Relaxed structures: Hf2ZrTiN4

In Hf2ZrTiN4, one Hf atom in 8 was replaced by Mo or W. All runs used one cell of 32 atoms, in which the atoms and the lattice relaxed.

Hf2ZrTiN4 (R-3m), relaxed in PBEsol:
{"group": "R-3m", "cell": {"a": 3.15, "c": 30.744}, "sites": [["Hf", "6c", 0, 0, 0.2531], ["N", "6c", 0, 0, 0.1219], ["N", "6c", 0, 0, 0.372], ["Ti", "3a", 0, 0, 0], ["Zr", "3b", 0, 0, 0.5]]}

Hf2ZrTiN4 (R-3m), relaxed in r2SCAN+D3(BJ)-ATM:
{"group": "R-3m", "cell": {"a": 3.163, "c": 30.902}, "sites": [["Hf", "6c", 0, 0, 0.2531], ["N", "6c", 0, 0, 0.1214], ["N", "6c", 0, 0, 0.3724], ["Ti", "3a", 0, 0, 0], ["Zr", "3b", 0, 0, 0.5]]}

Hf2ZrTiN4 (R-3m), relaxed in HSE06:
{"group": "R-3m", "cell": {"a": 3.16, "c": 30.833}, "sites": [["Hf", "6c", 0, 0, 0.2531], ["N", "6c", 0, 0, 0.1217], ["N", "6c", 0, 0, 0.3721], ["Ti", "3a", 0, 0, 0], ["Zr", "3b", 0, 0, 0.5]]}

Mo substituting for Hf in Hf2ZrTiN4 (R-3m), 1 in 8, relaxed in r2SCAN:
{"group": "R3m", "cell": {"a": 6.325, "c": 30.849}, "sites": [["Hf", "3a", 0, 0, 0.2462], ["Hf", "9b", 0.0004, 0.5002, 0.7531], ["Hf", "9b", 0.1671, 0.3343, 0.581], ["Mo", "3a", 0, 0, 0.7546], ["N", "3a", 0, 0, 0.1274], ["N", "3a", 0, 0, 0.3783], ["N", "3a", 0, 0, 0.6214], ["N", "3a", 0, 0, 0.8723], ["N", "9b", 0.0004, 0.5002, 0.8719], ["N", "9b", 0.0096, 0.5048, 0.1281], ["N", "9b", 0.1692, 0.3385, 0.9556], ["N", "9b", 0.1698, 0.3397, 0.7115], ["Ti", "3a", 0, 0, 0.5032], ["Ti", "9b", 0.0162, 0.5081, 0.4974], ["Zr", "3a", 0, 0, 0.9981], ["Zr", "9b", 0.1692, 0.3384, 0.3341]]}

Mo substituting for Hf in Hf2ZrTiN4 (R-3m), 1 in 8, relaxed in PBEsol:
{"group": "R3m", "cell": {"a": 6.281, "c": 30.657}, "sites": [["Hf", "3a", 0, 0, 0.2465], ["Hf", "9b", 0.1667, 0.3335, 0.0866], ["Hf", "9b", 0.1668, 0.3336, 0.5807], ["Mo", "3a", 0, 0, 0.7527], ["N", "3a", 0, 0, 0.1279], ["N", "3a", 0, 0, 0.3782], ["N", "3a", 0, 0, 0.6221], ["N", "3a", 0, 0, 0.872], ["N", "9b", 0.0009, 0.5005, 0.8715], ["N", "9b", 0.0035, 0.5018, 0.128], ["N", "9b", 0.1683, 0.3366, 0.956], ["N", "9b", 0.1695, 0.339, 0.7113], ["Ti", "3a", 0, 0, 0.5025], ["Ti", "9b", 0.0127, 0.5063, 0.4981], ["Zr", "3a", 0, 0, 0.9988], ["Zr", "9b", 0.1686, 0.3372, 0.3343]]}

Mo substituting for Hf in Hf2ZrTiN4 (R-3m), 1 in 8, relaxed in HSE06:
{"group": "R3m", "cell": {"a": 6.305, "c": 30.714}, "sites": [["Hf", "3a", 0, 0, 0.7538], ["Hf", "9b", 0.0018, 0.5009, 0.752], ["Hf", "9b", 0.167, 0.3339, 0.5804], ["Mo", "3a", 0, 0, 0.2441], ["N", "3a", 0, 0, 0.1282], ["N", "3a", 0, 0, 0.3783], ["N", "3a", 0, 0, 0.622], ["N", "3a", 0, 0, 0.8724], ["N", "9b", 0.0011, 0.5005, 0.1285], ["N", "9b", 0.0046, 0.5023, 0.622], ["N", "9b", 0.0063, 0.5032, 0.3774], ["N", "9b", 0.1725, 0.3451, 0.2048], ["Ti", "3a", 0, 0, 0.4966], ["Ti", "9b", 0.1755, 0.3509, 0.8365], ["Zr", "3a", 0, 0, 0.0022], ["Zr", "9b", 0.0048, 0.5024, 0.9993]]}

W substituting for Hf in Hf2ZrTiN4 (R-3m), 1 in 8, relaxed in r2SCAN:
{"group": "R3m", "cell": {"a": 6.323, "c": 30.862}, "sites": [["Hf", "3a", 0, 0, 0.2539], ["Hf", "9b", 0.0017, 0.5008, 0.2521], ["Hf", "9b", 0.1671, 0.3342, 0.0805], ["N", "3a", 0, 0, 0.1217], ["N", "3a", 0, 0, 0.3726], ["N", "3a", 0, 0, 0.6277], ["N", "3a", 0, 0, 0.8788], ["N", "9b", 0.0011, 0.5005, 0.628], ["N", "9b", 0.0052, 0.5026, 0.8781], ["N", "9b", 0.1676, 0.3353, 0.4542], ["N", "9b", 0.1714, 0.3429, 0.7056], ["Ti", "3a", 0, 0, 0.9977], ["Ti", "9b", 0.1749, 0.3497, 0.3361], ["W", "3a", 0, 0, 0.7432], ["Zr", "3a", 0, 0, 0.5015], ["Zr", "9b", 0.0038, 0.5019, 0.4997]]}

W substituting for Hf in Hf2ZrTiN4 (R-3m), 1 in 8, relaxed in PBEsol:
{"group": "R3m", "cell": {"a": 6.277, "c": 30.672}, "sites": [["Hf", "3a", 0, 0, 0.2464], ["Hf", "9b", 0.1667, 0.3334, 0.0864], ["Hf", "9b", 0.167, 0.3339, 0.5808], ["N", "3a", 0, 0, 0.1279], ["N", "3a", 0, 0, 0.3781], ["N", "3a", 0, 0, 0.6219], ["N", "3a", 0, 0, 0.872], ["N", "9b", 0.0002, 0.5001, 0.8715], ["N", "9b", 0.0017, 0.5009, 0.1278], ["N", "9b", 0.1667, 0.3335, 0.7119], ["N", "9b", 0.168, 0.336, 0.9558], ["Ti", "3a", 0, 0, 0.5017], ["Ti", "9b", 0.0119, 0.5059, 0.4982], ["W", "3a", 0, 0, 0.7538], ["Zr", "3a", 0, 0, 0.9992], ["Zr", "9b", 0.1681, 0.3363, 0.334]]}

W substituting for Hf in Hf2ZrTiN4 (R-3m), 1 in 8, relaxed in r2SCAN+D3(BJ)-ATM:
{"group": "R3m", "cell": {"a": 6.309, "c": 30.803}, "sites": [["Hf", "3a", 0, 0, 0.2461], ["Hf", "9b", 0.0009, 0.5004, 0.7528], ["Hf", "9b", 0.1675, 0.335, 0.5812], ["N", "3a", 0, 0, 0.1275], ["N", "3a", 0, 0, 0.3783], ["N", "3a", 0, 0, 0.6212], ["N", "3a", 0, 0, 0.8723], ["N", "9b", 0.0021, 0.5011, 0.3791], ["N", "9b", 0.0093, 0.5047, 0.1278], ["N", "9b", 0.1672, 0.3343, 0.2052], ["N", "9b", 0.1692, 0.3384, 0.9552], ["Ti", "3a", 0, 0, 0.5021], ["Ti", "9b", 0.0159, 0.5079, 0.4973], ["W", "3a", 0, 0, 0.7568], ["Zr", "3a", 0, 0, 0.9985], ["Zr", "9b", 0.1685, 0.3369, 0.3337]]}

W substituting for Hf in Hf2ZrTiN4 (R-3m), 1 in 8, relaxed in HSE06:
{"group": "R3m", "cell": {"a": 6.304, "c": 30.727}, "sites": [["Hf", "3a", 0, 0, 0.246], ["Hf", "9b", 0.001, 0.5005, 0.7527], ["Hf", "9b", 0.1679, 0.3358, 0.5816], ["N", "3a", 0, 0, 0.1277], ["N", "3a", 0, 0, 0.3779], ["N", "3a", 0, 0, 0.6214], ["N", "3a", 0, 0, 0.8719], ["N", "9b", 0.0036, 0.5018, 0.3789], ["N", "9b", 0.0116, 0.5058, 0.1281], ["N", "9b", 0.168, 0.3361, 0.2049], ["N", "9b", 0.1699, 0.3398, 0.9556], ["Ti", "3a", 0, 0, 0.5025], ["Ti", "9b", 0.0175, 0.5087, 0.4967], ["W", "3a", 0, 0, 0.758], ["Zr", "3a", 0, 0, 0.9981], ["Zr", "9b", 0.1684, 0.3367, 0.3336]]}
